Computed properties of Zr6Al3CN2 (C2/m)

Zr6Al3CN2 was derived from Hf2AlN (R-3m) by replacing 33.3% of the N by C in an ordered pattern, then replacing Hf by Zr.

We optimised the atoms and lattice with plane-wave r2SCAN in our DFT code, keeping the symmetry. For comparison we relaxed it with the hybrid HSE06 (our DFT code), PBEsol (our DFT code) and the machine-learned potential PET-OMAD-S.

Computing times, on virtual CPUs of a shared AMD EPYC server
Method | k-points | One run
r2SCAN (our DFT code) | 7×7×5 | 94 s on 1 CPU
PBEsol (our DFT code) | 7×7×5 | 66 s on 1 CPU
r2SCAN-L (VASP) | 7×7×5 | not given
r2SCAN+D3(BJ) (our DFT code) | 7×7×5 | 62 s on 1 CPU
HSE06 (our DFT code) | 7×7×5 | 46 s on 8 CPUs
HSE12s (our DFT code) | 7×7×5 | 57 s on 8 CPUs
PET-OMAD-S | n/a | under 1 s on 1 CPU
One run is the wall time to compute the 12-atom cell from scratch, at fixed geometry with those k-points, plus any analysis of its bands, orbitals and charges, which differs between methods.

The formation energy's elemental references include diamond-cubic C. HSE06 tends to make a metal's bands too wide and its moments too large, so a GGA is often nearer to measurement. The density of states is a broadened average over interpolated bands, and can be 20% or more from the value at the Fermi level itself.

The crystal is monoclinic (C2/m). Its primitive cell in extended XYZ format, in Å:
12
Lattice="-0.0001 5.6477 -0.0001 -4.8911 -2.8237 -0.0001 -1.6301 0.9412 7.2429" pbc="T T T"
C -3.261 1.883 3.621
N -1.631 4.706 3.621
N -4.891 -0.941 3.621
Al 0 0 0
Al -3.257 0.007 0
Al -1.634 2.817 0
Zr -1.627 2.826 4.905
Zr -4.896 2.826 4.902
Zr -3.261 -0.005 4.905
Zr -3.26 3.77 2.338
Zr -1.626 0.939 2.341
Zr -4.895 0.939 2.338

Property | r2SCAN | HSE06 | PBEsol | PET-OMAD-S
Formation energy (eV/atom) | −1.039 | −1.037 | −1.016 | −1.053
Volume per atom (Å³) | 16.67 | 16.50 | 16.33 | 16.35
Bulk modulus (GPa) | n/a | 143 | 140 | 124
Density of states within 0.4 eV of E_F (states/eV per atom) | 0.34 | 0.28 | 0.38 | n/a
Shear modulus (GPa) | n/a | 94 | 83 | 76
Debye temperature from elasticity (K) | n/a | 530 | 498 | 476

It has no band gap in r2SCAN, and the states at the Fermi level are mainly Zr d. It has none in HSE06 or HSE12s either.

At 0 K, r2SCAN finds no imaginary vibration at the zone centre.